Tetragonal Mn6InGaC2 from first principles

The starting structure is that of Mn3GaC (Pm-3m), with half of the Ga replaced by In in one ordered arrangement.

GPAW relaxed the cell in PBE, with GPAW's PBE PAW data sets, plane waves to 550 eV, Gaussian smearing of 0.1 eV. That geometry also served for AM05 (VASP). A copy was also relaxed with the machine-learned potential MACE-MPA-0.

Computing times, on virtual CPUs of a shared server
Method | k-points | One run
PBE (GPAW) | 8×8×4 | 3.9 min on 8 CPUs
AM05 (VASP) | 8×8×4 | not given
TPSS (VASP) | 8×8×4 | not given
MACE-MPA-0 | n/a | under 1 s on 1 CPU
One run is the wall time to compute the 10-atom cell from scratch, at fixed geometry with those k-points, plus any analysis of its bands, orbitals and charges, which differs between methods.

The density of states is a broadened average over interpolated bands, and can be 20% or more from the value at the Fermi level itself. The formation energy's elemental references include diamond-cubic C and antiferromagnetic fcc Mn. The spins were started parallel, and another order may lie lower.

The crystal is tetragonal (P4/mmm). Its primitive cell in extended XYZ format, in Å:
10
Lattice="-3.8611 0 0 0 -3.8611 0 0 0 7.8601" pbc="T T T"
C -1.931 -1.931 1.987
C -1.931 -1.931 5.874
Mn -1.931 -1.931 0
Mn -1.931 0 2.119
Mn 0 -1.931 2.119
Mn -1.931 -1.931 3.93
Mn -1.931 0 5.741
Mn 0 -1.931 5.741
Ga 0 0 3.93
In 0 0 0

Property | PBE | MACE-MPA-0 | AM05
Formation energy (eV/atom) | −0.072 | −0.130 | n/a
Spin moment per atom (μB) | 0.96 | n/a | 0.97
Volume per atom (Å³) | 11.72 | 12.08 | n/a
Bulk modulus (GPa) | n/a | 155 | n/a
Density of states at E_F (states/eV per atom) | 0.73 | n/a | 0.86

It has no band gap in PBE, and the states at the Fermi level are mainly Mn d.

At 0 K, MACE-MPA-0 finds no imaginary vibration in a supercell of 40 atoms.